Crystal record: WCrSe6 (P4/nmm)

WCrSe6 was modelled from WMoO6 (P4/nmm; itself made from WO3 by substitution) by replacing Mo by Cr, then replacing O by Se.

How was it computed?
Structure relaxed by PBEsol in the program VASP. Also run on that structure: LAK (VASP).

Computing times, on virtual CPUs of a shared Intel Xeon server
Method | k-points | One run
PBEsol (VASP) | 5×5×3 | 3.3 min on 8 CPUs
LAK (VASP) | 5×5×3 | 46 min on 4 CPUs
One run is the wall time to compute the 16-atom cell from scratch, at fixed geometry with those k-points, plus any analysis of its bands, orbitals and charges, which differs between methods.

A machine-learned potential finds that this structure, once disturbed, distorts and gains at least 233 meV per atom. The density of states is a broadened average over interpolated bands, and can be 20% or more from the value at the Fermi level itself. Bulk WCrSe6 was computed with parallel spins. At its relaxed geometry under PBEsol, one antiparallel start ends within 15 meV per magnetic atom, so the true order is left open.

What does the calculation predict?
Formation energy (eV/atom): PBEsol gives 0.265
Spin moment per atom (μB): PBEsol gives 0.09, LAK gives 0.07
Volume per atom (Å³): PBEsol gives 30.81
Density of states within 0.4 eV of E_F (states/eV per atom): PBEsol gives 0.81, LAK gives 0.69

It has no band gap in PBEsol, and the states at the Fermi level are mainly Se p and Cr d.

What is known of its stability?
In PBEsol it is unstable against its elements.

Where are the atoms?
The crystal is tetragonal (P4/nmm). Its primitive cell in POSCAR format:
WCrSe6
1.0
6.4694 0 0
0 6.4694 0
0 0 11.7774
Se Cr W
12 2 2
Direct
0.5 0 0.2619
0 0.5 0.2513
0.25 0.25 0
0.25 0.75 0
0.75 0.75 0
0.75 0.25 0
0.5 0 0.7487
0 0.5 0.7381
0.25 0.25 0.5
0.25 0.75 0.5
0.75 0.75 0.5
0.75 0.25 0.5
0.5 0 0.4435
0 0.5 0.5565
0 0.5 0.0598
0.5 0 0.9402